Relaxed structures: Sr2RhZnN

In Sr2RhZnN, every Zn atom was replaced by Mn, Co or Cd. Each began in the structure of Sr2RhZnN, and the atoms and the lattice relaxed within its symmetry.

Sr2RhZnN (P4/mmm), relaxed in PBEsol (VASP):
{"group": "P4/mmm", "cell": {"a": 5.32, "c": 3.778}, "sites": [["N", "1b", 0, 0, 0.5], ["Rh", "1a", 0, 0, 0], ["Sr", "2e", 0, 0.5, 0.5], ["Zn", "1c", 0.5, 0.5, 0]]}

Sr2RhZnN (P4/mmm), relaxed in vdW-DF-cx (Quantum ESPRESSO):
{"group": "P4/mmm", "cell": {"a": 5.3, "c": 3.805}, "sites": [["N", "1b", 0, 0, 0.5], ["Rh", "1a", 0, 0, 0], ["Sr", "2e", 0, 0.5, 0.5], ["Zn", "1c", 0.5, 0.5, 0]]}

Sr2RhZnN (P4/mmm), relaxed in r2SCAN (VASP):
{"group": "P4/mmm", "cell": {"a": 5.386, "c": 3.806}, "sites": [["N", "1b", 0, 0, 0.5], ["Rh", "1a", 0, 0, 0], ["Sr", "2e", 0, 0.5, 0.5], ["Zn", "1c", 0.5, 0.5, 0]]}

Sr2RhZnN (P4/mmm), relaxed in MS0 (VASP):
{"group": "P4/mmm", "cell": {"a": 5.421, "c": 3.802}, "sites": [["N", "1b", 0, 0, 0.5], ["Rh", "1a", 0, 0, 0], ["Sr", "2e", 0, 0.5, 0.5], ["Zn", "1c", 0.5, 0.5, 0]]}

Sr2RhZnN (P4/mmm), relaxed in HSEsol (VASP):
{"group": "P4/mmm", "cell": {"a": 5.346, "c": 3.752}, "sites": [["N", "1b", 0, 0, 0.5], ["Rh", "1a", 0, 0, 0], ["Sr", "2e", 0, 0.5, 0.5], ["Zn", "1c", 0.5, 0.5, 0]]}

Sr2RhZnN (P4/mmm), relaxed in WC (SIESTA):
{"group": "P4/mmm", "cell": {"a": 5.253, "c": 3.806}, "sites": [["N", "1b", 0, 0, 0.5], ["Rh", "1a", 0, 0, 0], ["Sr", "2e", 0, 0.5, 0.5], ["Zn", "1c", 0.5, 0.5, 0]]}

Sr2RhMnN (P4/mmm), spin-polarized, unstable to distortion according to a learned potential, relaxed in r2SCAN (VASP):
{"group": "P4/mmm", "cell": {"a": 5.423, "c": 3.819}, "sites": [["Mn", "1c", 0.5, 0.5, 0], ["N", "1b", 0, 0, 0.5], ["Rh", "1a", 0, 0, 0], ["Sr", "2e", 0, 0.5, 0.5]]}

Sr2RhMnN (P4/mmm), spin-polarized, unstable to distortion according to a learned potential, relaxed in MS0 (VASP):
{"group": "P4/mmm", "cell": {"a": 5.452, "c": 3.82}, "sites": [["Mn", "1c", 0.5, 0.5, 0], ["N", "1b", 0, 0, 0.5], ["Rh", "1a", 0, 0, 0], ["Sr", "2e", 0, 0.5, 0.5]]}

Sr2RhCoN (P4/mmm), spin-polarized, relaxed in r2SCAN (VASP):
{"group": "P4/mmm", "cell": {"a": 5.375, "c": 3.789}, "sites": [["Co", "1c", 0.5, 0.5, 0], ["N", "1b", 0, 0, 0.5], ["Rh", "1a", 0, 0, 0], ["Sr", "2e", 0, 0.5, 0.5]]}

Sr2RhCdN (P4/mmm), relaxed in vdW-DF-cx (Quantum ESPRESSO):
{"group": "P4/mmm", "cell": {"a": 5.376, "c": 3.824}, "sites": [["Cd", "1c", 0.5, 0.5, 0], ["N", "1b", 0, 0, 0.5], ["Rh", "1a", 0, 0, 0], ["Sr", "2e", 0, 0.5, 0.5]]}

Sr2RhCdN (P4/mmm), relaxed in MS0 (VASP):
{"group": "P4/mmm", "cell": {"a": 5.498, "c": 3.818}, "sites": [["Cd", "1c", 0.5, 0.5, 0], ["N", "1b", 0, 0, 0.5], ["Rh", "1a", 0, 0, 0], ["Sr", "2e", 0, 0.5, 0.5]]}

Sr2RhCdN (P4/mmm), relaxed in HSEsol (VASP):
{"group": "P4/mmm", "cell": {"a": 5.424, "c": 3.769}, "sites": [["Cd", "1c", 0.5, 0.5, 0], ["N", "1b", 0, 0, 0.5], ["Rh", "1a", 0, 0, 0], ["Sr", "2e", 0, 0.5, 0.5]]}

Sr2RhCdN (P4/mmm), relaxed in WC (SIESTA):
{"group": "P4/mmm", "cell": {"a": 5.345, "c": 3.821}, "sites": [["Cd", "1c", 0.5, 0.5, 0], ["N", "1b", 0, 0, 0.5], ["Rh", "1a", 0, 0, 0], ["Sr", "2e", 0, 0.5, 0.5]]}

Sr2RhCdN (P4/mmm), held on the lattice of Sr2RhZnN, relaxed in PBEsol (VASP):
{"group": "P4/mmm", "cell": {"a": 5.32, "c": 3.778}, "sites": [["Cd", "1c", 0.5, 0.5, 0], ["N", "1b", 0, 0, 0.5], ["Rh", "1a", 0, 0, 0], ["Sr", "2e", 0, 0.5, 0.5]]}

Sr2RhCdN (P4/mmm), held on the lattice of Sr2RhZnN, relaxed in r2SCAN (VASP):
{"group": "P4/mmm", "cell": {"a": 5.386, "c": 3.806}, "sites": [["Cd", "1c", 0.5, 0.5, 0], ["N", "1b", 0, 0, 0.5], ["Rh", "1a", 0, 0, 0], ["Sr", "2e", 0, 0.5, 0.5]]}

Sr2RhCdN (P4/mmm), held on the lattice of Sr2RhZnN, relaxed in MS0 (VASP):
{"group": "P4/mmm", "cell": {"a": 5.42, "c": 3.802}, "sites": [["Cd", "1c", 0.5, 0.5, 0], ["N", "1b", 0, 0, 0.5], ["Rh", "1a", 0, 0, 0], ["Sr", "2e", 0, 0.5, 0.5]]}
